Relaxed structures: MgCdF4

The amount of O in strained MgCdF4 was varied, by putting it in place of one F atom (4-fold site) in cells of 24, 12 and 6 atoms. In each cell the atoms and the lattice normal to the strained plane relaxed.

O substituting for F (4-fold site) in MgCdF4 (Cmmm), under +1.5% of biaxial strain in the (010) plane ({110} on the underlying tetragonal axes), 6.25% O, spin-polarized, relaxed in PBEsol (Quantum ESPRESSO):
{"group": "Imm2", "cell": {"a": 7.06, "b": 13.159, "c": 6.948}, "sites": [["Cd", "2a", 0, 0, 0.0028], ["Cd", "2b", 0, 0.5, 0.0012], ["Cd", "4d", 0, 0.2497, 0.0021], ["F", "2a", 0, 0, 0.6854], ["F", "2b", 0, 0.5, 0.3203], ["F", "2b", 0, 0.5, 0.6801], ["F", "4d", 0, 0.2508, 0.6814], ["F", "4d", 0, 0.2509, 0.3211], ["F", "8e", 0.2168, 0.3758, 0.9976], ["F", "8e", 0.2181, 0.1266, 0.996], ["Mg", "4d", 0, 0.1272, 0.505], ["Mg", "4d", 0, 0.3752, 0.4998], ["O", "2a", 0, 0, 0.3172]]}

O substituting for F (4-fold site) in MgCdF4 (Cmmm), under +1.5% of biaxial strain in the (010) plane ({110} on the underlying tetragonal axes), 12.5% O, spin-polarized, relaxed in PBEsol (Quantum ESPRESSO):
12
Lattice="-3.2899 3.5299 -3.4764 -3.2899 -3.5299 3.4764 -3.2899 3.5299 3.4764" pbc="T T T"
F -3.29 3.53 -1.294
F -4.904 1.544 0.049
F -1.675 1.544 0.049
Mg -4.952 3.53 -0.034
F -6.58 3.53 1.221
O -3.29 3.53 1.283
F -3.29 0 2.201
Mg -4.918 0 3.442
Cd -6.58 3.53 3.432
F -8.194 1.986 3.525
F -4.965 1.986 3.525
Cd -3.29 3.53 3.459

O substituting for F (4-fold site) in MgCdF4 (Cmmm), under +1.5% of biaxial strain in the (010) plane ({110} on the underlying tetragonal axes), 25% O, spin-polarized, relaxed in PBEsol (Quantum ESPRESSO):
6
Lattice="-3.2899 0 0 0 -3.5299 3.4814 0 3.5299 3.4814" pbc="T T T"
F 0 0 2.159
Mg -1.645 0 3.411
F -1.645 -1.971 3.582
F -1.645 1.971 3.582
O 0 0 4.736
Cd 0 0 6.9
